Relaxed structures from a DFT study of Fe on Ti's site in TiO2 (I41/amd)

They can include metastable forms and reference structures, such as a clean host or a free molecule. Learned potentials proposed many of the starting structures, and made any amorphous part.

A periodic cell (FeO48Ti23, charge -2, atomic moments summing to 4 μB), relaxed in r2SCAN:
72
Lattice="0 0 9.58 -7.5551 7.5551 0 -9.4438 -1.8888 4.79" pbc="T T T"
Ti -3.744 2.836 1.214
Ti -7.559 6.653 1.181
O -5.678 2.837 1.612
O -9.452 6.614 1.601
O -7.562 2.85 3.185
O -3.797 2.834 3.21
O -11.339 6.617 3.187
O -7.555 6.633 3.19
Ti -5.66 -0.942 3.593
Ti -9.435 2.804 3.601
Ti -5.658 2.826 3.586
Ti -9.432 6.601 3.599
O -9.44 0.943 3.919
O -5.684 0.942 3.996
O -1.911 0.948 3.999
O -13.219 4.719 3.997
O -9.448 4.736 3.977
O -5.672 4.727 3.997
O -9.442 -0.978 5.554
O -5.659 -0.949 5.579
O -13.234 2.836 5.579
O -5.667 2.84 5.583
O -9.441 2.868 5.553
O -9.447 6.617 5.574
Ti -5.707 0.949 6.004
Ti -1.903 0.935 5.988
Fe -9.452 0.953 5.997
Ti -13.225 4.725 5.987
Ti -9.448 4.687 5.971
Ti -5.673 4.721 5.986
O -11.374 0.943 6.424
O -7.515 0.937 6.422
O -3.767 0.95 6.404
O -15.106 4.723 6.397
O -11.335 4.727 6.396
O -7.549 4.736 6.392
O -5.645 0.939 7.999
O -1.881 0.918 7.978
O -13.218 4.716 7.978
O -9.441 4.691 7.978
O -5.661 4.699 7.976
O -9.442 0.937 8.05
Ti -11.308 0.935 8.375
Ti -7.574 0.943 8.374
Ti -3.777 0.941 8.378
Ti -15.112 4.721 8.382
Ti -11.328 4.713 8.382
Ti -7.558 4.724 8.387
O -7.528 -0.948 8.791
O -11.343 2.837 8.79
O -7.529 2.828 8.787
O -3.746 2.832 8.788
O -11.314 6.605 8.788
O -7.542 6.593 8.769
O -11.343 0.948 10.387
O -7.559 0.943 10.385
O -3.796 0.938 10.374
O -15.11 4.723 10.37
O -11.348 4.724 10.369
O -7.561 4.716 10.364
Ti -7.567 -0.933 10.778
Ti -11.325 2.826 10.778
Ti -7.547 2.848 10.775
Ti -11.331 6.617 10.779
O -9.442 -0.944 11.168
O -5.668 -0.941 11.187
O -13.224 2.844 11.185
O -9.45 2.847 11.167
O -7.552 -0.967 12.763
O -11.337 2.844 12.763
Ti -9.441 -0.921 13.181
Ti -13.217 2.826 13.172

A periodic cell (FeO48Ti23, atomic moments summing to 3.9 μB), relaxed in r2SCAN:
72
Lattice="0 0 9.58 -7.5551 7.5551 0 -9.4438 -1.8888 4.79" pbc="T T T"
Ti -3.772 2.828 1.176
Ti -7.558 6.618 1.217
O -5.684 2.835 1.609
O -9.452 6.61 1.606
O -7.565 2.797 3.2
O -3.78 2.834 3.182
O -11.332 6.603 3.186
O -7.558 6.587 3.194
Ti -5.665 -0.944 3.593
Ti -5.686 2.837 3.589
Ti -9.453 2.872 3.631
Ti -9.447 6.631 3.598
O -5.638 0.946 3.992
O -1.86 0.955 3.985
O -13.213 4.72 3.993
O -9.445 4.723 4.003
O -5.662 4.721 3.998
O -9.436 0.943 4.154
O -9.452 -0.972 5.608
O -5.666 -0.947 5.576
O -13.241 2.837 5.575
O -5.67 2.841 5.579
O -9.451 2.862 5.609
O -9.448 6.629 5.575
Fe -9.445 0.946 5.987
Ti -5.672 0.947 5.969
Ti -1.881 0.951 5.989
Ti -13.22 4.72 5.987
Ti -9.439 4.715 6.008
Ti -5.664 4.725 5.987
O -11.362 0.953 6.368
O -7.527 0.951 6.367
O -3.761 0.964 6.399
O -15.108 4.722 6.401
O -11.337 4.74 6.4
O -7.55 4.745 6.397
O -9.442 0.935 7.821
O -5.661 0.927 7.972
O -1.876 0.952 7.991
O -13.22 4.709 7.982
O -9.439 4.726 7.985
O -5.664 4.705 7.976
Ti -7.516 0.933 8.341
Ti -11.372 0.954 8.342
Ti -3.758 0.94 8.377
Ti -15.11 4.721 8.383
Ti -11.334 4.722 8.383
Ti -7.552 4.701 8.389
O -7.568 -0.943 8.777
O -11.296 2.828 8.778
O -7.561 2.82 8.774
O -3.782 2.828 8.781
O -11.319 6.608 8.787
O -7.533 6.606 8.793
O -11.324 0.948 10.345
O -7.587 0.942 10.342
O -3.796 0.937 10.369
O -15.119 4.732 10.371
O -11.345 4.715 10.37
O -7.575 4.706 10.367
Ti -7.564 -0.934 10.778
Ti -11.322 2.821 10.778
Ti -7.561 2.825 10.777
Ti -11.335 6.606 10.777
O -9.442 -0.917 11.213
O -5.676 -0.933 11.186
O -13.215 2.843 11.185
O -9.448 2.828 11.211
O -7.556 -0.926 12.778
O -11.328 2.795 12.777
Ti -9.434 -0.985 13.213
Ti -13.222 2.834 13.171

A periodic cell (FeO48Ti23, charge +2, atomic moments summing to 3.7 μB), relaxed in r2SCAN:
72
Lattice="0 0 9.58 -7.5551 7.5551 0 -9.4438 -1.8888 4.79" pbc="T T T"
Ti -3.802 2.829 1.148
Ti -7.556 6.583 1.244
O -5.665 2.842 1.583
O -9.448 6.641 1.613
O -3.728 2.824 3.129
O -7.539 2.787 3.193
O -7.558 6.543 3.206
O -11.324 6.568 3.19
Ti -5.665 -0.948 3.585
Ti -9.447 2.847 3.596
Ti -5.666 2.84 3.578
Ti -9.453 6.61 3.608
O -5.596 0.946 3.978
O -1.847 0.929 3.992
O -13.208 4.721 3.994
O -5.629 4.712 3.995
O -9.438 0.944 4.137
O -9.434 4.672 4.056
O -5.695 -0.943 5.581
O -13.219 2.834 5.582
O -5.695 2.833 5.572
O -9.448 6.607 5.601
O -9.457 -0.874 5.684
O -9.444 2.767 5.685
Ti -5.635 0.942 5.943
Fe -9.445 0.946 5.988
Ti -1.876 0.948 5.991
Ti -13.221 4.718 5.989
Ti -9.441 4.746 6.039
Ti -5.666 4.715 5.988
O -7.628 0.946 6.288
O -11.267 0.951 6.292
O -3.781 0.949 6.373
O -11.333 4.711 6.392
O -7.553 4.713 6.405
O -15.114 4.751 6.393
O -9.442 0.936 7.839
O -5.714 0.943 7.919
O -1.901 0.969 7.983
O -13.221 4.707 7.979
O -5.671 4.748 7.982
O -9.439 4.768 7.997
Ti -7.544 0.942 8.379
Ti -3.782 0.944 8.367
Ti -11.346 0.95 8.377
Ti -15.104 4.72 8.392
Ti -11.344 4.728 8.393
Ti -7.548 4.73 8.4
O -7.577 -0.941 8.778
O -11.283 2.824 8.779
O -7.573 2.845 8.782
O -3.818 2.83 8.767
O -11.352 6.615 8.783
O -7.547 6.659 8.845
O -11.325 0.94 10.339
O -7.59 0.946 10.336
O -3.777 0.944 10.361
O -15.128 4.727 10.374
O -11.339 4.716 10.373
O -7.571 4.726 10.392
Ti -7.548 -0.954 10.777
Ti -11.332 2.829 10.776
Ti -7.56 2.82 10.774
Ti -11.33 6.607 10.773
O -9.446 -0.919 11.219
O -5.673 -0.923 11.183
O -13.217 2.828 11.182
O -9.442 2.829 11.218
O -7.56 -0.914 12.779
O -11.324 2.791 12.779
Ti -9.44 -0.954 13.177
Ti -13.222 2.847 13.16

A periodic cell (FeO48Ti23, charge -1, atomic moments summing to 4.9 μB), relaxed in r2SCAN:
72
Lattice="0 0 9.58 -7.5551 7.5551 0 -9.4438 -1.8888 4.79" pbc="T T T"
Ti -3.751 2.83 1.203
Ti -7.557 6.64 1.19
O -5.67 2.842 1.61
O -9.447 6.614 1.603
O -7.555 2.834 3.185
O -3.785 2.828 3.198
O -11.334 6.604 3.186
O -7.554 6.616 3.189
Ti -5.667 -0.942 3.592
Ti -9.443 2.809 3.596
Ti -5.664 2.833 3.586
Ti -9.442 6.601 3.6
O -9.436 0.942 3.936
O -5.666 0.943 3.998
O -1.896 0.944 4.001
O -13.214 4.72 3.997
O -9.438 4.727 3.989
O -5.663 4.724 3.999
O -9.453 -0.962 5.563
O -5.67 -0.947 5.579
O -13.236 2.837 5.578
O -5.673 2.837 5.583
O -9.45 2.852 5.564
O -9.455 6.612 5.577
Fe -9.445 0.944 5.995
Ti -5.693 0.947 5.995
Ti -1.896 0.935 5.987
Ti -13.221 4.721 5.986
Ti -9.44 4.693 5.98
Ti -5.667 4.721 5.987
O -7.532 0.949 6.412
O -11.358 0.952 6.412
O -3.776 0.952 6.401
O -15.109 4.729 6.397
O -11.336 4.734 6.396
O -7.555 4.74 6.394
O -9.443 0.934 8.028
O -5.656 0.935 7.989
O -1.885 0.924 7.976
O -13.22 4.711 7.976
O -9.442 4.7 7.978
O -5.663 4.704 7.976
Ti -11.319 0.939 8.38
Ti -7.567 0.948 8.38
Ti -3.778 0.941 8.377
Ti -15.112 4.726 8.384
Ti -11.331 4.717 8.383
Ti -7.556 4.729 8.39
O -7.535 -0.949 8.792
O -11.331 2.835 8.792
O -7.534 2.831 8.79
O -3.756 2.832 8.789
O -11.318 6.606 8.789
O -7.54 6.603 8.78
O -11.346 0.946 10.381
O -7.558 0.944 10.381
O -3.793 0.942 10.373
O -15.115 4.721 10.371
O -11.347 4.725 10.37
O -7.563 4.722 10.367
Ti -7.562 -0.937 10.777
Ti -11.325 2.826 10.777
Ti -7.548 2.843 10.776
Ti -11.332 6.611 10.779
O -9.444 -0.94 11.171
O -5.666 -0.937 11.185
O -13.225 2.845 11.184
O -9.446 2.845 11.172
O -7.551 -0.961 12.762
O -11.335 2.833 12.762
Ti -9.444 -0.924 13.175
Ti -13.221 2.83 13.171

A periodic cell (FeO48Ti23, charge +1, atomic moments summing to 2.9 μB), relaxed in r2SCAN:
72
Lattice="0 0 9.58 -7.5551 7.5551 0 -9.4438 -1.8888 4.79" pbc="T T T"
Ti -3.77 2.829 1.153
Ti -7.559 6.619 1.242
O -5.661 2.844 1.591
O -9.451 6.624 1.615
O -3.74 2.825 3.141
O -7.545 2.786 3.19
O -11.33 6.583 3.19
O -7.561 6.566 3.201
Ti -5.668 -0.951 3.589
Ti -5.667 2.842 3.576
Ti -9.445 2.852 3.614
Ti -9.455 6.611 3.609
O -5.62 0.949 3.984
O -1.849 0.934 3.994
O -13.211 4.72 3.991
O -9.433 4.684 4.044
O -5.644 4.718 3.994
O -9.436 0.943 4.143
O -9.453 -0.89 5.649
O -5.685 -0.945 5.574
O -13.224 2.835 5.573
O -9.447 2.78 5.649
O -5.681 2.839 5.569
O -9.455 6.605 5.593
Ti -5.672 0.948 5.944
Fe -9.445 0.945 5.988
Ti -1.889 0.943 5.989
Ti -13.221 4.72 5.987
Ti -9.438 4.714 6.032
Ti -5.663 4.724 5.988
O -11.28 0.947 6.328
O -7.611 0.954 6.326
O -3.786 0.955 6.382
O -15.11 4.743 6.402
O -11.335 4.722 6.401
O -7.551 4.734 6.407
O -9.443 0.934 7.833
O -5.702 0.933 7.932
O -1.896 0.961 7.983
O -13.221 4.708 7.984
O -9.436 4.744 7.993
O -5.665 4.726 7.981
Ti -11.352 0.947 8.36
Ti -7.535 0.94 8.36
Ti -3.778 0.935 8.366
Ti -15.104 4.722 8.387
Ti -11.34 4.721 8.388
Ti -7.545 4.722 8.401
O -7.584 -0.937 8.779
O -11.28 2.822 8.78
O -7.571 2.84 8.782
O -3.798 2.825 8.772
O -11.338 6.61 8.783
O -7.544 6.646 8.832
O -11.327 0.94 10.343
O -7.587 0.95 10.34
O -3.788 0.94 10.36
O -15.124 4.731 10.372
O -11.342 4.716 10.371
O -7.565 4.73 10.384
Ti -7.562 -0.937 10.778
Ti -11.323 2.823 10.777
Ti -7.553 2.832 10.776
Ti -11.335 6.607 10.777
O -9.45 -0.918 11.215
O -5.675 -0.929 11.185
O -13.216 2.84 11.183
O -9.44 2.833 11.213
O -7.563 -0.913 12.776
O -11.321 2.782 12.775
Ti -9.443 -0.965 13.195
Ti -13.219 2.84 13.167

A periodic cell (FeO48Ti23, atomic moments summing to 3.9 μB), relaxed in r2SCAN:
72
Lattice="0 0 9.58 -7.5551 7.5551 0 -9.4438 -1.8888 4.79" pbc="T T T"
Ti -3.728 2.824 1.168
Ti -7.547 6.61 1.189
O -5.65 2.833 1.575
O -9.435 6.637 1.594
O -3.749 2.811 3.148
O -7.532 2.832 3.16
O -11.321 6.573 3.164
O -7.548 6.581 3.173
Ti -9.426 2.83 3.535
Ti -5.655 -0.952 3.572
Ti -5.629 2.826 3.556
Ti -9.441 6.604 3.58
O -9.415 0.938 3.919
O -5.649 0.938 3.965
O -1.875 0.917 3.986
O -13.202 4.713 3.974
O -9.421 4.689 4.014
O -5.631 4.718 3.969
O -5.663 2.834 5.548
O -5.662 -0.952 5.554
O -9.446 -0.862 5.576
O -9.444 2.74 5.574
O -13.234 2.829 5.554
O -9.446 6.586 5.583
Fe -9.437 0.945 5.838
Ti -5.705 0.944 5.958
Ti -1.911 0.948 5.974
Ti -13.212 4.717 5.96
Ti -9.433 4.721 5.981
Ti -5.657 4.712 5.96
O -11.318 0.943 6.36
O -7.554 0.95 6.36
O -3.78 0.946 6.363
O -11.321 4.698 6.37
O -7.548 4.706 6.38
O -15.109 4.754 6.372
O -5.674 0.933 7.939
O -13.211 4.707 7.948
O -9.432 0.934 7.964
O -1.889 0.933 7.951
O -9.429 4.714 7.96
O -5.659 4.732 7.952
Ti -11.282 0.933 8.346
Ti -7.589 0.938 8.347
Ti -3.798 0.939 8.344
Ti -15.1 4.716 8.362
Ti -11.328 4.713 8.361
Ti -7.54 4.715 8.372
O -7.531 -0.949 8.77
O -11.318 2.824 8.767
O -7.522 2.845 8.777
O -3.762 2.827 8.753
O -11.318 6.6 8.759
O -7.545 6.631 8.8
O -11.321 0.935 10.348
O -3.786 0.935 10.338
O -15.117 4.717 10.348
O -11.329 4.718 10.348
O -7.574 0.944 10.352
O -7.555 4.741 10.369
Ti -11.33 2.829 10.749
Ti -11.325 6.614 10.748
Ti -7.542 -0.948 10.751
Ti -7.519 2.821 10.759
O -9.438 -0.952 11.166
O -5.655 -0.935 11.158
O -13.214 2.833 11.157
O -9.433 2.846 11.161
O -7.542 -0.969 12.741
O -11.323 2.819 12.741
Ti -9.438 -0.957 13.116
Ti -13.211 2.825 13.15

A periodic cell (FeO96Ti47, charge -2, atomic moments summing to 4 μB), relaxed in r2SCAN:
144
Lattice="0 -7.5551 9.58 0 7.5551 9.58 -11.3326 -7.5551 0" pbc="T T T"
O -3.782 -2.832 0.791
Ti -7.586 -4.72 1.213
Ti -0.001 -0.915 1.181
O -5.658 -4.718 1.615
O -1.897 -0.947 1.608
O -7.54 -4.722 3.208
O -3.771 -4.722 3.193
O -3.78 -0.947 3.189
O 0 -0.935 3.19
Ti -9.448 -8.495 3.591
Ti -9.465 -4.719 3.575
Ti -5.669 -4.72 3.589
Ti -5.666 -0.942 3.593
Ti -1.885 -0.943 3.591
O -9.429 -6.614 4.003
O -5.662 -6.611 4.002
O -5.662 -2.83 4.003
O -1.886 -2.832 3.998
O -1.904 0.941 4.001
O -9.448 -8.497 5.584
O -9.441 -4.72 5.591
O -5.669 -4.72 5.587
O -1.892 -4.72 5.585
O -5.671 -0.942 5.585
O -1.893 -0.943 5.583
O -1.901 2.834 5.59
Ti -9.453 -10.384 5.99
Ti -9.449 -6.604 5.986
Ti -5.668 -6.608 5.99
Ti -9.449 -2.837 5.985
Ti -5.667 -2.833 5.99
Ti -1.888 -2.83 5.991
Ti -1.893 0.95 5.986
O -7.556 -6.609 6.394
O -3.783 -6.605 6.392
O -7.556 -2.827 6.394
O -3.782 -2.83 6.391
O -0.003 -2.826 6.385
O -3.785 0.946 6.394
O -0.005 0.948 6.387
O -0.004 4.725 6.386
O -9.442 -10.372 7.974
O -9.444 -6.608 7.975
O -5.669 -6.609 7.976
O -1.898 -6.626 7.973
O -9.444 -2.837 7.974
O -5.669 -2.836 7.976
O -1.898 -2.817 7.971
O -5.671 0.947 7.976
O -1.897 0.948 7.973
O -1.897 4.717 7.975
Ti -7.56 -10.389 8.386
Ti -7.56 -6.608 8.384
Ti -3.779 -6.605 8.385
Ti -0.004 -6.586 8.403
Ti 0 -2.854 8.403
Ti -7.559 -2.831 8.384
Ti -3.777 -2.834 8.386
Ti -3.782 0.947 8.384
Ti -0.004 0.942 8.387
Ti -7.562 0.95 8.386
Ti -0.005 4.728 8.387
O -0.003 -4.72 8.718
O -7.551 -8.495 8.788
O -3.783 -8.5 8.787
O -7.554 -4.721 8.788
O -3.771 -4.72 8.784
O -7.553 -0.945 8.787
O -3.783 -0.94 8.788
O -0.004 -0.929 8.77
O -3.782 2.835 8.789
O -0.002 2.834 8.777
O -0.002 6.599 8.768
O -7.551 -10.38 10.369
O -7.556 -6.607 10.371
O -3.791 -6.615 10.368
O -0.001 -6.644 10.351
O -7.557 -2.833 10.37
O -3.788 -2.825 10.369
O -0.001 -2.795 10.353
O -7.548 0.939 10.368
O -3.783 0.948 10.371
O -0.004 0.954 10.361
O -0.004 4.716 10.361
Ti -7.557 -8.498 10.779
Ti -3.777 -8.497 10.778
Ti -7.549 -4.72 10.783
Ti -3.752 -4.72 10.79
Fe -0.004 -4.718 10.78
Ti -0.002 -0.967 10.762
Ti -7.556 -0.943 10.778
Ti -3.777 -0.943 10.779
Ti -3.785 2.835 10.784
Ti -0.001 2.836 10.764
O -9.408 -12.275 11.206
O -9.438 -8.486 11.188
O -5.667 -8.496 11.19
O -9.444 -4.718 11.186
O -5.676 -4.718 11.194
O -1.928 -4.72 11.204
O -9.438 -0.949 11.189
O -5.667 -0.942 11.189
O -1.896 -0.934 11.188
O -1.891 2.837 11.186
O -7.553 -8.499 12.77
O -7.563 -4.722 12.772
O -3.794 -4.72 12.785
O -0.001 -4.721 12.833
O 0 -0.953 12.771
O -7.553 -0.946 12.769
O -3.78 -0.943 12.769
O 0 2.833 12.765
Ti -9.448 -8.498 13.171
Ti -9.446 -4.72 13.172
Ti -5.663 -4.719 13.168
Ti -1.867 -4.723 13.155
Ti -5.666 -0.942 13.173
Ti -1.885 -0.945 13.172
Ti -1.886 2.835 13.172
O -9.429 -10.381 13.582
O -9.446 -6.609 13.579
O -5.67 -6.611 13.582
O -9.446 -2.832 13.58
O -5.671 -2.829 13.582
O -1.905 -2.826 13.584
O -1.886 0.947 13.58
O -9.449 -8.497 15.164
O -9.449 -4.72 15.164
O -5.673 -4.72 15.166
O -5.671 -0.942 15.166
O -1.894 -0.943 15.165
Ti -9.453 -6.611 15.57
Ti -5.674 -6.608 15.569
Ti -5.673 -2.833 15.569
Ti -1.893 -2.837 15.565
Ti -1.888 0.943 15.57
O -7.559 -6.606 15.971
O -7.558 -2.831 15.973
O -3.785 -2.828 15.974
O -0.005 0.943 15.964
O -9.442 -6.627 17.552
O -5.67 -2.835 17.556
Ti -3.78 -2.831 17.964
O -7.565 -4.72 18.365

A periodic cell (FeO96Ti47, atomic moments summing to 3.9 μB), relaxed in r2SCAN:
144
Lattice="0 -7.5551 9.58 0 7.5551 9.58 -11.3326 -7.5551 0" pbc="T T T"
O -3.78 -2.835 0.785
Ti -11.329 -8.498 1.215
Ti -7.556 -4.724 1.179
O -5.658 -4.719 1.609
O -1.891 -0.958 1.61
O -11.329 -8.52 3.192
O -7.55 -4.726 3.187
O -3.771 -4.725 3.189
O -3.775 -0.944 3.188
Ti -9.411 -4.723 3.549
Ti -9.438 -8.503 3.594
Ti -5.651 -4.722 3.592
Ti -5.663 -0.944 3.593
Ti -1.888 -0.946 3.594
O -9.457 -6.607 3.981
O -5.659 -6.611 3.998
O -5.66 -2.835 3.998
O -1.885 -2.836 4.008
O -1.866 0.948 3.983
O -9.45 -8.497 5.582
O -9.466 -4.722 5.554
O -5.66 -4.722 5.582
O -1.889 -4.722 5.588
O -5.669 -0.945 5.581
O -1.888 -0.943 5.582
O -1.876 2.833 5.553
Ti -9.451 -10.389 5.997
Ti -9.449 -6.606 5.975
Ti -5.666 -6.612 5.987
Ti -9.448 -2.84 5.975
Ti -5.665 -2.834 5.987
Ti -1.884 -2.835 5.996
Ti -5.669 0.943 5.987
Ti -1.887 0.95 5.975
O -7.559 -6.6 6.385
O -3.775 -6.615 6.397
O -7.558 -2.841 6.385
O -3.774 -2.825 6.397
O -0.001 -2.841 6.418
O -3.778 0.955 6.385
O -0.002 0.951 6.388
O -0.002 4.718 6.387
O -9.45 -10.411 7.99
O -9.448 -6.609 7.965
O -5.67 -6.619 7.972
O -1.885 -6.595 7.99
O -1.883 -2.854 7.992
O -9.447 -2.842 7.966
O -5.669 -2.83 7.973
O -5.665 0.936 7.973
O -1.888 0.947 7.966
O -1.888 4.715 7.965
Ti -7.558 -10.385 8.383
Ti -7.56 -6.61 8.376
Ti -3.78 -6.614 8.382
Ti -0.002 -6.641 8.425
Ti -7.561 -2.835 8.376
Ti -3.781 -2.829 8.383
Ti -0.003 -2.803 8.424
Ti -7.556 0.941 8.384
Ti -3.777 0.946 8.376
Ti -0.003 0.953 8.377
Ti -0.002 4.713 8.377
O -11.33 -8.499 8.785
O -7.562 -8.498 8.784
O -3.766 -8.503 8.784
O -11.33 -4.723 8.782
O -7.553 -4.723 8.785
O -3.792 -4.723 8.78
O -11.329 -0.947 8.785
O -7.562 -0.949 8.784
O -3.765 -0.942 8.784
O -3.774 2.833 8.786
O -11.33 -12.278 8.931
O -7.544 -10.383 10.367
O -7.555 -6.61 10.365
O -3.791 -6.617 10.366
O -0.001 -6.635 10.393
O -7.555 -2.836 10.365
O -3.791 -2.827 10.366
O -0.002 -2.81 10.393
O -7.543 0.937 10.366
O -3.78 0.946 10.365
O -0.001 0.949 10.361
O -0.002 4.716 10.361
Fe -11.329 -12.278 10.777
Ti -11.328 -8.503 10.795
Ti -7.55 -8.498 10.776
Ti -3.774 -8.504 10.776
Ti -11.329 -4.723 10.778
Ti -7.55 -4.724 10.775
Ti -3.771 -4.723 10.758
Ti -7.55 -0.949 10.776
Ti -3.774 -0.943 10.776
Ti -3.775 2.832 10.776
O -9.419 -12.275 11.161
O -9.436 -8.483 11.19
O -5.664 -8.498 11.185
O -9.441 -4.72 11.189
O -5.67 -4.721 11.189
O -1.909 -4.721 11.159
O -9.436 -0.96 11.19
O -5.663 -0.943 11.186
O -1.891 -0.926 11.19
O -1.886 2.835 11.19
O -11.33 -12.279 12.624
O -11.329 -8.484 12.773
O -7.551 -8.505 12.768
O -11.329 -4.724 12.768
O -7.556 -4.724 12.769
O -3.777 -4.724 12.766
O -3.776 -0.951 12.768
O -7.55 -0.944 12.768
Ti -1.918 -4.721 13.128
Ti -9.439 -8.497 13.175
Ti -9.443 -4.722 13.178
Ti -5.677 -4.721 13.172
Ti -5.663 -0.945 13.173
Ti -1.889 -0.941 13.173
Ti -1.884 2.833 13.178
O -9.457 -10.392 13.563
O -9.438 -6.609 13.589
O -5.664 -6.61 13.578
O -9.439 -2.835 13.587
O -5.665 -2.835 13.578
O -1.866 -2.839 13.561
O -1.884 0.945 13.587
O -9.451 -8.502 15.162
O -9.45 -4.722 15.168
O -5.679 -4.722 15.163
O -5.67 -0.945 15.162
O -1.888 -0.947 15.161
Ti -9.451 -6.611 15.577
Ti -5.669 -2.834 15.567
Ti -1.886 -2.841 15.555
Ti -1.884 0.943 15.577
O -7.562 -6.616 15.978
O -7.561 -2.825 15.977
O -3.777 -2.84 15.966
O -0.002 0.958 15.998
O -9.451 -6.595 17.572
O -5.665 -2.831 17.553
Ti -3.777 -2.834 17.956
O -7.535 -4.723 18.361

A periodic cell (FeO96Ti47, charge -1, atomic moments summing to 4.9 μB), relaxed in r2SCAN:
144
Lattice="0 -7.5551 9.58 0 7.5551 9.58 -11.3326 -7.5551 0" pbc="T T T"
O -3.781 -2.833 0.791
Ti -11.33 -8.477 1.186
Ti -7.577 -4.722 1.207
O -5.66 -4.719 1.611
O -1.892 -0.948 1.606
O -11.33 -8.495 3.188
O -7.544 -4.725 3.199
O -3.772 -4.725 3.189
O -3.776 -0.949 3.187
Ti -9.445 -8.497 3.592
Ti -9.46 -4.719 3.583
Ti -5.669 -4.721 3.588
Ti -5.664 -0.944 3.593
Ti -1.884 -0.945 3.592
O -9.429 -6.616 4.003
O -5.66 -6.612 4
O -5.66 -2.832 4
O -1.883 -2.834 3.997
O -1.895 0.939 4.001
O -9.448 -8.499 5.583
O -9.444 -4.721 5.59
O -5.67 -4.722 5.584
O -1.893 -4.722 5.582
O -5.67 -0.944 5.583
O -1.893 -0.944 5.582
O -1.896 2.833 5.589
Ti -9.45 -10.387 5.988
Ti -9.446 -6.607 5.986
Ti -5.666 -6.61 5.988
Ti -9.446 -2.837 5.987
Ti -5.666 -2.835 5.988
Ti -1.886 -2.832 5.988
Ti -1.89 0.948 5.986
O -7.555 -6.61 6.394
O -3.78 -6.607 6.392
O -7.555 -2.828 6.394
O -3.78 -2.831 6.391
O -0.002 -2.829 6.385
O -3.782 0.945 6.394
O -0.002 0.946 6.391
O -0.002 4.725 6.391
O -9.44 -10.38 7.972
O -9.443 -6.611 7.976
O -5.668 -6.612 7.975
O -1.896 -6.624 7.972
O -9.443 -2.838 7.976
O -5.668 -2.837 7.975
O -1.895 -2.824 7.971
O -5.667 0.943 7.975
O -1.893 0.944 7.975
O -1.893 4.717 7.976
Ti -7.559 -10.39 8.382
Ti -7.559 -6.609 8.382
Ti -3.779 -6.607 8.383
Ti -0.004 -6.59 8.394
Ti -0.001 -2.853 8.394
Ti -7.558 -2.833 8.382
Ti -3.778 -2.834 8.383
Ti -7.56 0.947 8.382
Ti -3.78 0.946 8.383
Ti -0.002 0.94 8.388
Ti -0.003 4.727 8.388
O -11.33 -12.277 8.729
O -11.331 -8.492 8.777
O -7.549 -8.498 8.788
O -3.778 -8.501 8.788
O -11.33 -4.722 8.782
O -7.55 -4.722 8.789
O -3.769 -4.722 8.786
O -11.33 -0.952 8.776
O -7.549 -0.946 8.788
O -3.778 -0.943 8.788
O -3.777 2.833 8.789
O -7.55 -10.384 10.368
O -7.556 -6.61 10.37
O -3.787 -6.615 10.368
O -0.002 -6.635 10.354
O -7.556 -2.834 10.37
O -3.786 -2.828 10.368
O -0.002 -2.808 10.354
O -7.551 0.94 10.367
O -3.781 0.945 10.37
O -0.002 0.95 10.364
O -0.003 4.717 10.364
Fe -11.33 -12.277 10.781
Ti -11.33 -8.522 10.766
Ti -7.553 -8.501 10.777
Ti -3.774 -8.5 10.778
Ti -11.33 -4.722 10.768
Ti -7.546 -4.723 10.782
Ti -3.751 -4.723 10.786
Ti -7.553 -0.945 10.778
Ti -3.774 -0.945 10.778
Ti -3.781 2.833 10.782
O -9.416 -12.274 11.201
O -9.437 -8.491 11.186
O -5.665 -8.497 11.187
O -9.441 -4.719 11.184
O -5.67 -4.719 11.19
O -1.914 -4.72 11.2
O -9.437 -0.948 11.187
O -5.665 -0.942 11.187
O -1.892 -0.936 11.187
O -1.888 2.835 11.184
O -11.331 -12.28 12.819
O -11.33 -8.509 12.768
O -7.551 -8.501 12.767
O -11.33 -4.724 12.764
O -7.556 -4.724 12.769
O -3.784 -4.724 12.778
O -7.551 -0.948 12.767
O -3.776 -0.946 12.767
Ti -9.445 -8.498 13.172
Ti -9.443 -4.721 13.171
Ti -5.66 -4.721 13.168
Ti -1.87 -4.723 13.163
Ti -5.664 -0.944 13.173
Ti -1.884 -0.945 13.172
Ti -1.885 2.833 13.171
O -9.429 -10.383 13.582
O -9.441 -6.61 13.577
O -5.664 -6.612 13.58
O -9.441 -2.834 13.578
O -5.665 -2.832 13.58
O -1.895 -2.828 13.583
O -1.883 0.944 13.578
O -9.448 -8.499 15.162
O -9.448 -4.721 15.162
O -5.671 -4.722 15.163
O -5.67 -0.944 15.163
O -1.893 -0.945 15.163
Ti -9.45 -6.613 15.568
Ti -5.67 -6.61 15.567
Ti -5.67 -2.835 15.567
Ti -1.89 -2.838 15.566
Ti -1.886 0.942 15.567
O -7.557 -6.607 15.971
O -7.556 -2.832 15.972
O -3.782 -2.829 15.974
O -0.003 0.945 15.964
O -9.44 -6.625 17.551
O -5.667 -2.837 17.555
Ti -3.779 -2.833 17.962
O -7.559 -4.722 18.366
